Relaxed structures: Sn4SSe7

In Sn4SSe7, every Sn atom was replaced by Ti, Ge, Mo or W. Each began in the structure of Sn4SSe7, and the atoms and the lattice relaxed within its symmetry.

Sn4SSe7 (P3m1), relaxed in rVV10 (our DFT code):
{"group": "P3m1", "cell": {"a": 3.91, "c": 24.091}, "sites": [["S", "1b", "1/3", "2/3", 0.0652], ["Se", "1b", "1/3", "2/3", 0.3133], ["Se", "1b", "1/3", "2/3", 0.5662], ["Se", "1b", "1/3", "2/3", 0.8192], ["Se", "1c", "2/3", "1/3", 0.1791], ["Se", "1c", "2/3", "1/3", 0.4319], ["Se", "1c", "2/3", "1/3", 0.6849], ["Se", "1c", "2/3", "1/3", 0.9383], ["Sn", "1a", 0, 0, 0.005], ["Sn", "1a", 0, 0, 0.246], ["Sn", "1a", 0, 0, 0.499], ["Sn", "1a", 0, 0, 0.752]]}

Sn4SSe7 (P3m1), relaxed in r2SCAN+rVV10 (VASP):
{"group": "P3m1", "cell": {"a": 3.809, "c": 24.798}, "sites": [["S", "1b", "1/3", "2/3", 0.062], ["Se", "1b", "1/3", "2/3", 0.3104], ["Se", "1b", "1/3", "2/3", 0.5631], ["Se", "1b", "1/3", "2/3", 0.8157], ["Se", "1c", "2/3", "1/3", 0.1827], ["Se", "1c", "2/3", "1/3", 0.4353], ["Se", "1c", "2/3", "1/3", 0.6879], ["Se", "1c", "2/3", "1/3", 0.941], ["Sn", "1a", 0, 0, 0.0045], ["Sn", "1a", 0, 0, 0.2465], ["Sn", "1a", 0, 0, 0.4991], ["Sn", "1a", 0, 0, 0.7518]]}

Ti4SSe7 (P3m1), relaxed in rVV10 (our DFT code) (doubtful):
{"group": "P3m1", "cell": {"a": 3.561, "c": 24.147}, "sites": [["S", "1b", "1/3", "2/3", 0.0611], ["Se", "1b", "1/3", "2/3", 0.3113], ["Se", "1b", "1/3", "2/3", 0.5637], ["Se", "1b", "1/3", "2/3", 0.816], ["Se", "1c", "2/3", "1/3", 0.1824], ["Se", "1c", "2/3", "1/3", 0.4348], ["Se", "1c", "2/3", "1/3", 0.687], ["Se", "1c", "2/3", "1/3", 0.9397], ["Ti", "1a", 0, 0, 0.0063], ["Ti", "1a", 0, 0, 0.2468], ["Ti", "1a", 0, 0, 0.4992], ["Ti", "1a", 0, 0, 0.7516]]}

Ti4SSe7 (P3m1), relaxed in r2SCAN+rVV10 (VASP):
{"group": "P3m1", "cell": {"a": 3.528, "c": 24.234}, "sites": [["S", "1b", "1/3", "2/3", 0.0604], ["Se", "1b", "1/3", "2/3", 0.31], ["Se", "1b", "1/3", "2/3", 0.5623], ["Se", "1b", "1/3", "2/3", 0.8147], ["Se", "1c", "2/3", "1/3", 0.1836], ["Se", "1c", "2/3", "1/3", 0.4359], ["Se", "1c", "2/3", "1/3", 0.6884], ["Se", "1c", "2/3", "1/3", 0.9412], ["Ti", "1a", 0, 0, 0.006], ["Ti", "1a", 0, 0, 0.2468], ["Ti", "1a", 0, 0, 0.4991], ["Ti", "1a", 0, 0, 0.7516]]}

Ge4SSe7 (P3m1), relaxed in rVV10 (our DFT code):
{"group": "P3m1", "cell": {"a": 3.665, "c": 24.078}, "sites": [["Ge", "1a", 0, 0, 0.0052], ["Ge", "1a", 0, 0, 0.2457], ["Ge", "1a", 0, 0, 0.4989], ["Ge", "1a", 0, 0, 0.752], ["S", "1b", "1/3", "2/3", 0.0628], ["Se", "1b", "1/3", "2/3", 0.3104], ["Se", "1b", "1/3", "2/3", 0.5634], ["Se", "1b", "1/3", "2/3", 0.8163], ["Se", "1c", "2/3", "1/3", 0.1817], ["Se", "1c", "2/3", "1/3", 0.4345], ["Se", "1c", "2/3", "1/3", 0.6875], ["Se", "1c", "2/3", "1/3", 0.9416]]}

Ge4SSe7 (P3m1), relaxed in r2SCAN+rVV10 (VASP):
{"group": "P3m1", "cell": {"a": 3.574, "c": 24.503}, "sites": [["Ge", "1a", 0, 0, 0.0044], ["Ge", "1a", 0, 0, 0.2464], ["Ge", "1a", 0, 0, 0.499], ["Ge", "1a", 0, 0, 0.752], ["S", "1b", "1/3", "2/3", 0.0596], ["Se", "1b", "1/3", "2/3", 0.3077], ["Se", "1b", "1/3", "2/3", 0.5602], ["Se", "1b", "1/3", "2/3", 0.8131], ["Se", "1c", "2/3", "1/3", 0.1853], ["Se", "1c", "2/3", "1/3", 0.4378], ["Se", "1c", "2/3", "1/3", 0.6908], ["Se", "1c", "2/3", "1/3", 0.9437]]}

Mo4SSe7 (P3m1), unstable to distortion according to a learned potential, relaxed in rVV10 (our DFT code):
{"group": "P3m1", "cell": {"a": 3.338, "c": 25.956}, "sites": [["Mo", "1a", 0, 0, 0.0072], ["Mo", "1a", 0, 0, 0.2449], ["Mo", "1a", 0, 0, 0.4986], ["Mo", "1a", 0, 0, 0.7524], ["S", "1b", "1/3", "2/3", 0.0653], ["Se", "1b", "1/3", "2/3", 0.3114], ["Se", "1b", "1/3", "2/3", 0.5651], ["Se", "1b", "1/3", "2/3", 0.8189], ["Se", "1c", "2/3", "1/3", 0.1785], ["Se", "1c", "2/3", "1/3", 0.4321], ["Se", "1c", "2/3", "1/3", 0.6859], ["Se", "1c", "2/3", "1/3", 0.9398]]}

Mo4SSe7 (P3m1), unstable to distortion according to a learned potential, relaxed in r2SCAN+rVV10 (VASP):
{"group": "P3m1", "cell": {"a": 3.294, "c": 25.973}, "sites": [["Mo", "1a", 0, 0, 0.007], ["Mo", "1a", 0, 0, 0.2449], ["Mo", "1a", 0, 0, 0.4986], ["Mo", "1a", 0, 0, 0.7523], ["S", "1b", "1/3", "2/3", 0.0645], ["Se", "1b", "1/3", "2/3", 0.3101], ["Se", "1b", "1/3", "2/3", 0.5639], ["Se", "1b", "1/3", "2/3", 0.8175], ["Se", "1c", "2/3", "1/3", 0.1797], ["Se", "1c", "2/3", "1/3", 0.4334], ["Se", "1c", "2/3", "1/3", 0.6871], ["Se", "1c", "2/3", "1/3", 0.941]]}

W4SSe7 (P3m1), unstable to distortion according to a learned potential, relaxed in rVV10 (our DFT code):
{"group": "P3m1", "cell": {"a": 3.339, "c": 26.182}, "sites": [["S", "1b", "1/3", "2/3", 0.0647], ["Se", "1b", "1/3", "2/3", 0.3111], ["Se", "1b", "1/3", "2/3", 0.5648], ["Se", "1b", "1/3", "2/3", 0.8183], ["Se", "1c", "2/3", "1/3", 0.1791], ["Se", "1c", "2/3", "1/3", 0.4327], ["Se", "1c", "2/3", "1/3", 0.6862], ["Se", "1c", "2/3", "1/3", 0.9402], ["W", "1a", 0, 0, 0.0068], ["W", "1a", 0, 0, 0.2451], ["W", "1a", 0, 0, 0.4987], ["W", "1a", 0, 0, 0.7522]]}

W4SSe7 (P3m1), unstable to distortion according to a learned potential, relaxed in r2SCAN+rVV10 (VASP):
{"group": "P3m1", "cell": {"a": 3.308, "c": 26.052}, "sites": [["S", "1b", "1/3", "2/3", 0.0637], ["Se", "1b", "1/3", "2/3", 0.31], ["Se", "1b", "1/3", "2/3", 0.5635], ["Se", "1b", "1/3", "2/3", 0.8167], ["Se", "1c", "2/3", "1/3", 0.1806], ["Se", "1c", "2/3", "1/3", 0.4341], ["Se", "1c", "2/3", "1/3", 0.6874], ["Se", "1c", "2/3", "1/3", 0.9413], ["W", "1a", 0, 0, 0.0066], ["W", "1a", 0, 0, 0.2453], ["W", "1a", 0, 0, 0.4988], ["W", "1a", 0, 0, 0.752]]}

Ge4SSe7 (P3m1), held on the lattice of Sn4SSe7, relaxed in rVV10 (our DFT code):
{"group": "P3m1", "cell": {"a": 3.91, "c": 24.092}, "sites": [["Ge", "1a", 0, 0, 0.0602], ["Ge", "1a", 0, 0, 0.2653], ["Ge", "1a", 0, 0, 0.4796], ["Ge", "1a", 0, 0, 0.6963], ["S", "1b", "1/3", "2/3", 0.1189], ["Se", "1b", "1/3", "2/3", 0.3301], ["Se", "1b", "1/3", "2/3", 0.5419], ["Se", "1b", "1/3", "2/3", 0.7569], ["Se", "1c", "2/3", "1/3", 0.0003], ["Se", "1c", "2/3", "1/3", 0.2042], ["Se", "1c", "2/3", "1/3", 0.4149], ["Se", "1c", "2/3", "1/3", 0.6315]]}
